Relaxed structures: CaNiSi2O6

In CaNiSi2O6, every Ca atom was replaced by Zn, Sr or Cd. Each began in the structure of CaNiSi2O6, and the atoms and the lattice relaxed within its symmetry.

SrNiSi2O6 (C2/c), held on the lattice of CaNiSi2O6, spin-polarized, relaxed in PBE (VASP):
{"group": "C2/c", "cell": {"a": 9.884, "b": 8.991, "c": 5.296, "beta": 106.33}, "sites": [["Ni", "4e", 0, 0.092, 0.75], ["O", "8f", 0.1141, 0.0781, 0.1348], ["O", "8f", 0.1478, 0.248, 0.7063], ["O", "8f", 0.1505, 0.4836, 0.0208], ["Si", "8f", 0.2162, 0.4083, 0.7913], ["Sr", "4e", 0, 0.2992, 0.25]]}
